Relaxed structures: Ba2ScSnO6

One point defect at a time was put into Ba2ScSnO6: Ba vacancy; Sn interstitial; H interstitial. The perfect cell has 30 atoms. Its lattice was held, and the atoms relaxed.

A neutral Ba vacancy in Ba2ScSnO6 (Fm-3m), 30-atom cell, relaxed in r2SCAN:
{"group": "I-4m2", "cell": {"a": 5.881, "c": 24.95}, "sites": [["Ba", "2c", 0, 0.5, 0.25], ["Ba", "4f", 0, 0.5, 0.0821], ["Ba", "4f", 0, 0.5, 0.5866], ["O", "4e", 0, 0, 0.0826], ["O", "4e", 0, 0, 0.2508], ["O", "4e", 0, 0, 0.4157], ["O", "8g", 0.248, 0.248, 0], ["O", "16j", 0.2405, 0.2547, 0.3363], ["Sc", "2b", 0, 0, 0.5], ["Sc", "4e", 0, 0, 0.1693], ["Sn", "2a", 0, 0, 0], ["Sn", "4e", 0, 0, 0.3318]]}

A neutral Ba vacancy in Ba2ScSnO6 (Fm-3m), 30-atom cell, relaxed in PBEsol:
{"group": "I-4m2", "cell": {"a": 5.851, "c": 24.825}, "sites": [["Ba", "2c", 0, 0.5, 0.25], ["Ba", "4f", 0, 0.5, 0.0823], ["Ba", "4f", 0, 0.5, 0.5866], ["O", "4e", 0, 0, 0.0829], ["O", "4e", 0, 0, 0.2504], ["O", "4e", 0, 0, 0.4161], ["O", "8g", 0.249, 0.249, 0], ["O", "16j", 0.2411, 0.2562, 0.3367], ["Sc", "2b", 0, 0, 0.5], ["Sc", "4e", 0, 0, 0.1691], ["Sn", "2a", 0, 0, 0], ["Sn", "4e", 0, 0, 0.3318]]}

A neutral Sn interstitial in Ba2ScSnO6 (Fm-3m), 30-atom cell, relaxed in r2SCAN:
31
Lattice="0 -4.1583 -4.1583 0 -4.1583 4.1583 -12.475 0 4.1583" pbc="T T T"
O -0.167 -4.318 -2.197
O -4.004 -4.101 -2.048
O -0.171 -6.354 -0.162
Sn -0.114 -4.329 -0.172
O -6.233 -4.222 -0.058
Sc -4.091 -4.129 0.029
O -4.001 -6.207 0.057
O -2.078 -4.081 0.074
O -4.221 -2 0.081
O -10.334 -3.969 0.177
Sn -8.226 -3.968 0.194
O -8.503 -5.912 0.642
Ba -10.527 -2.141 2.018
Ba -2.203 -2.114 2.043
Ba -2.032 -6.258 2.059
Ba -5.793 -6.128 2.187
O -4.218 -4.078 2.158
Ba -5.95 -2 2.159
O -8.037 -3.814 2.285
O -8.491 -7.671 2.407
Sc -8.897 -5.492 2.834
O -10.446 -4.57 3.75
O -12.395 -2.246 3.935
O -2.046 -4.306 4.013
Sc -0.058 -4.22 4.095
Sn -4.03 -4.1 4.216
O -8.035 -6.034 4.511
O -6.099 -3.854 4.458
Sn -8.06 -3.717 4.599
Ba -11.111 -2.353 5.962
O -12.396 -4.38 6.069

A neutral H interstitial in Ba2ScSnO6 (Fm-3m), 30-atom cell, relaxed in r2SCAN:
31
Lattice="0 -4.1583 -4.1583 0 -4.1583 4.1583 -12.475 0 4.1583" pbc="T T T"
Sc -0.017 -4.159 -4.138
O -4.16 -4.134 -2.074
O 0 -4.173 -2.04
O -4.148 -6.25 -0.001
O 0 -6.215 0.035
O -10.367 -4.16 0.05
O -6.267 -4.16 0.05
Sc -4.142 -4.159 0.021
O -2.064 -4.154 0.023
Sn -0.008 -4.151 0.021
O -4.158 -2.057 0.035
O -0.01 -2.092 -0.001
Sn -8.317 -4.058 0.06
Ba -10.461 -6.234 2.106
Ba -6.172 -6.234 2.106
Ba -2.094 -6.234 2.102
O -4.159 -4.173 2.118
O -8.317 -3.911 2.124
Ba -10.556 -2.077 2.065
Ba -6.077 -2.077 2.065
Ba -2.065 -2.075 2.102
H -8.317 -2.185 3.368
O -8.317 -6.235 3.962
Sc -8.317 -4.297 4.244
Sn -4.151 -4.151 4.179
O -2.094 -4.154 4.181
O -10.41 -4.146 4.2
O -6.224 -4.146 4.2
O -8.317 -2.054 4.328
O -12.474 -4.134 6.243
O -8.317 -4.382 6.326

A neutral H interstitial in Ba2ScSnO6 (Fm-3m), 30-atom cell, relaxed in PBEsol:
31
Lattice="0 -4.1376 -4.1376 0 -4.1376 4.1376 -12.4127 0 4.1376" pbc="T T T"
Sc -0.016 -4.137 -4.115
O -4.138 -4.098 -2.054
O -0.002 -4.168 -2.037
O -4.127 -6.211 -0.016
O -0.004 -6.193 0.049
Sc -4.121 -4.137 0.022
O -2.062 -4.133 0.025
Sn -0.007 -4.131 0.022
O -4.133 -2.056 0.049
O -0.011 -2.073 -0.016
O -10.324 -4.135 0.056
O -6.226 -4.135 0.056
Sn -8.275 -4.034 0.059
Ba -10.423 -6.203 2.091
Ba -6.127 -6.203 2.091
Ba -2.082 -6.203 2.093
O -4.135 -4.168 2.101
O 0 -4.098 2.084
O -8.275 -3.802 2.125
Ba -10.509 -2.066 2.06
Ba -6.041 -2.066 2.06
Ba -2.055 -2.065 2.093
H -8.275 -2.182 3.366
O -8.275 -6.199 3.84
Sc -8.275 -4.28 4.225
O -10.349 -4.13 4.182
O -6.201 -4.13 4.182
Sn -4.13 -4.131 4.16
O -2.076 -4.133 4.163
O -8.275 -2.049 4.347
O -8.275 -4.436 6.287
